Relaxed structures: PbHfO2S

Hydrostatic pressure was applied to PbHfO2S. The atoms and the lattice relaxed at each pressure.

PbHfO2S (P4/mmm), at 9 GPa, relaxed in PBE (Quantum ESPRESSO):
{"group": "P4/mmm", "cell": {"a": 4.061, "c": 5.012}, "sites": [["Hf", "1a", 0, 0, 0], ["O", "2f", 0, 0.5, 0], ["Pb", "1d", 0.5, 0.5, 0.5], ["S", "1b", 0, 0, 0.5]]}
